Computed properties of W2GeSi3 (P2/m)

The starting structure is that of WSi2 (I4/mmm), with 1/4 of the Si replaced by Ge in one ordered arrangement.

Structure relaxed by r2SCAN in the program VASP. Also run on that structure: PBEsol+SOC (GPAW). Relaxed separately: PBEsol (VASP) and the machine-learned potential PET-OMat-S.

Computing times, on virtual CPUs of a shared Intel Xeon server
Method | k-points | One run
r2SCAN (VASP) | 6×6×4 | not given
r2SCAN (GPAW) | 6×6×4 | 2.3 min on 8 CPUs
PBEsol (VASP) | 6×6×4 | not given
PBEsol+SOC (GPAW) | 6×6×4 | 4 min on 4 CPUs
SCAN (VASP) | 6×6×4 | not given
PET-OMat-S | n/a | under 1 s on 1 CPU
One run is the wall time to compute the 12-atom cell from scratch, at fixed geometry with those k-points, plus any analysis of its bands, orbitals and charges, which differs between methods.

The density of states is a broadened average over interpolated bands, and can be 20% or more from the value at the Fermi level itself.

The crystal is monoclinic (P2/m). Its primitive cell in extended XYZ format, in Å:
12
Lattice="-0.0159 0 -4.5623 0 4.5847 0 7.9378 0 0.0168" pbc="T T T"
Si 1.341 0 -2.323
Si 2.629 0 -4.551
Si 5.293 0 0.005
Si 6.581 0 -2.223
Si 3.345 2.292 -1.142
Si 4.577 2.292 -3.404
Ge 7.229 2.292 -3.413
Ge 0.693 2.292 -1.132
W 0 0 0
W 3.961 0 -2.273
W 2.017 2.292 -3.424
W 5.905 2.292 -1.121

Property | r2SCAN | PBEsol | PBEsol+SOC | PET-OMat-S
Formation energy (eV/atom) | −0.181 | −0.327 | n/a | −0.211
Volume per atom (Å³) | 13.84 | 13.76 | n/a | 14.10
Bulk modulus (GPa) | n/a | n/a | n/a | 201
Density of states within 0.4 eV of E_F (states/eV per atom) | 0.12 | 0.16 | 0.16 | n/a

It has no band gap in r2SCAN, and the states at the Fermi level are mainly W d.

At 0 K, PET-OMat-S finds no imaginary vibration in a supercell of 48 atoms.